Relaxed structures: Na3SbO4

Biaxial strain was applied to Na3SbO4 in the (111) plane. Positive strain is tensile. The atoms and the rest of the lattice relaxed, so that the only stress is the imposed one.

Na3SbO4 (P-43n), relaxed in r2SCAN+rVV10 (VASP):
{"group": "P-43n", "cell": {"a": 6.158}, "sites": [["Na", "6d", 0, 0.5, 0.25], ["O", "8e", 0.1774, 0.1774, 0.8226], ["Sb", "2a", 0, 0, 0]]}

Na3SbO4 (P-43n), relaxed in PW91 (SIESTA):
{"group": "P-43n", "cell": {"a": 6.338}, "sites": [["Na", "6d", 0, 0.5, 0.25], ["O", "8e", 0.1767, 0.1767, 0.8233], ["Sb", "2a", 0, 0, 0]]}

Na3SbO4 (P-43n), -2% biaxial strain in the (111) plane, relaxed in r2SCAN (VASP):
{"group": "R3c", "cell": {"a": 8.59, "c": 11.012}, "sites": [["Na", "18b", 0.0047, 0.2527, 0.7496], ["O", "6a", 0, 0, 0.3265], ["O", "18b", 0.0956, 0.5389, 0.2254], ["Sb", "6a", 0, 0, 0.4984]]}

Na3SbO4 (P-43n), -2% biaxial strain in the (111) plane, relaxed in PBEsol (VASP):
{"group": "R3c", "cell": {"a": 8.632, "c": 11.093}, "sites": [["Na", "18b", 0.004, 0.2528, 0.7491], ["O", "6a", 0, 0, 0.327], ["O", "18b", 0.0953, 0.5389, 0.2257], ["Sb", "6a", 0, 0, 0.4987]]}

Na3SbO4 (P-43n), -2% biaxial strain in the (111) plane, relaxed in PW91 (SIESTA):
{"group": "R3c", "cell": {"a": 8.785, "c": 11.275}, "sites": [["Na", "18b", 0.0056, 0.2536, 0.7493], ["O", "6a", 0, 0, 0.3264], ["O", "18b", 0.095, 0.5381, 0.2257], ["Sb", "6a", 0, 0, 0.4986]]}

Na3SbO4 (P-43n), -1% biaxial strain in the (111) plane, relaxed in r2SCAN (VASP):
{"group": "R3c", "cell": {"a": 8.678, "c": 10.873}, "sites": [["Na", "18b", 0.0835, 0.4165, 0.4156], ["O", "6a", 0, 0, 0.3256], ["O", "18b", 0.0969, 0.5456, 0.226], ["Sb", "6a", 0, 0, 0.4996]]}

Na3SbO4 (P-43n), -1% biaxial strain in the (111) plane, relaxed in PBEsol (VASP):
{"group": "R3c", "cell": {"a": 8.72, "c": 10.943}, "sites": [["Na", "18b", 0.0004, 0.2502, 0.7491], ["O", "6a", 0, 0, 0.3256], ["O", "18b", 0.0967, 0.5449, 0.2259], ["Sb", "6a", 0, 0, 0.4995]]}

Na3SbO4 (P-43n), -1% biaxial strain in the (111) plane, relaxed in PW91 (SIESTA):
{"group": "R3c", "cell": {"a": 8.874, "c": 11.124}, "sites": [["Na", "18b", 0.0843, 0.4161, 0.4152], ["O", "6a", 0, 0, 0.3254], ["O", "18b", 0.0963, 0.5458, 0.2264], ["Sb", "6a", 0, 0, 0.4999]]}

Na3SbO4 (P-43n), +1% biaxial strain in the (111) plane, relaxed in r2SCAN (VASP):
{"group": "R3c", "cell": {"a": 8.853, "c": 10.554}, "sites": [["Na", "18b", 0.0836, 0.4161, 0.9154], ["O", "6a", 0, 0, 0.1788], ["O", "18b", 0.2136, 0.4329, 0.6085], ["Sb", "6a", 0, 0, 0.4995]]}

Na3SbO4 (P-43n), +1% biaxial strain in the (111) plane, relaxed in PBEsol (VASP):
{"group": "R3c", "cell": {"a": 8.896, "c": 10.621}, "sites": [["Na", "18b", 0.0834, 0.4163, 0.9154], ["O", "6a", 0, 0, 0.1788], ["O", "18b", 0.2134, 0.4327, 0.6085], ["Sb", "6a", 0, 0, 0.4996]]}

Na3SbO4 (P-43n), +1% biaxial strain in the (111) plane, relaxed in PW91 (SIESTA):
{"group": "R3c", "cell": {"a": 9.054, "c": 10.82}, "sites": [["Na", "18b", 0.0837, 0.4146, 0.9148], ["O", "6a", 0, 0, 0.1793], ["O", "18b", 0.2151, 0.4323, 0.6087], ["Sb", "6a", 0, 0, 0]]}

Na3SbO4 (P-43n), +2% biaxial strain in the (111) plane, relaxed in r2SCAN (VASP):
{"group": "R3c", "cell": {"a": 8.941, "c": 10.383}, "sites": [["Na", "18b", 0.0845, 0.4145, 0.9137], ["O", "6a", 0, 0, 0.1814], ["O", "18b", 0.2123, 0.434, 0.6095], ["Sb", "6a", 0, 0, 0.4991]]}

Na3SbO4 (P-43n), +2% biaxial strain in the (111) plane, relaxed in PBEsol (VASP):
{"group": "R3c", "cell": {"a": 8.984, "c": 10.434}, "sites": [["Na", "18b", 0.0841, 0.4142, 0.9132], ["O", "6a", 0, 0, 0.1819], ["O", "18b", 0.2124, 0.4338, 0.6097], ["Sb", "6a", 0, 0, 0.4995]]}

Na3SbO4 (P-43n), +2% biaxial strain in the (111) plane, relaxed in r2SCAN+rVV10 (VASP):
{"group": "R3c", "cell": {"a": 8.878, "c": 10.315}, "sites": [["Na", "18b", 0.0823, 0.4152, 0.9142], ["O", "6a", 0, 0, 0.1823], ["O", "18b", 0.2111, 0.4326, 0.6088], ["Sb", "6a", 0, 0, 0.4989]]}

Na3SbO4 (P-43n), +2% biaxial strain in the (111) plane, relaxed in PW91 (SIESTA):
{"group": "R3c", "cell": {"a": 9.143, "c": 10.652}, "sites": [["Na", "18b", 0.0841, 0.4155, 0.9136], ["O", "6a", 0, 0, 0.1817], ["O", "18b", 0.212, 0.4336, 0.6094], ["Sb", "6a", 0, 0, 0.4995]]}

Na3SbO4 (P-43n), +2% biaxial strain in the (111) plane, other dimensions held, relaxed in r2SCAN (VASP):
{"group": "R3c", "cell": {"a": 8.941, "c": 10.735}, "sites": [["Na", "18b", 0.0008, 0.2497, 0.2496], ["O", "6a", 0, 0, 0.1759], ["O", "18b", 0.2144, 0.4351, 0.6086], ["Sb", "6a", 0, 0, 0.4994]]}

Na3SbO4 (P-43n), +2% biaxial strain in the (111) plane, other dimensions held, relaxed in PBEsol (VASP):
{"group": "R3c", "cell": {"a": 8.984, "c": 10.788}, "sites": [["Na", "18b", 0.0834, 0.4165, 0.9158], ["O", "6a", 0, 0, 0.1765], ["O", "18b", 0.2151, 0.4348, 0.6088], ["Sb", "6a", 0, 0, 0.4997]]}

Na3SbO4 (P-43n), +2% biaxial strain in the (111) plane, other dimensions held, relaxed in PW91 (SIESTA):
{"group": "R3c", "cell": {"a": 9.143, "c": 10.978}, "sites": [["Na", "18b", 0.0835, 0.416, 0.9157], ["O", "6a", 0, 0, 0.1768], ["O", "18b", 0.2157, 0.4343, 0.6088], ["Sb", "6a", 0, 0, 0.4998]]}
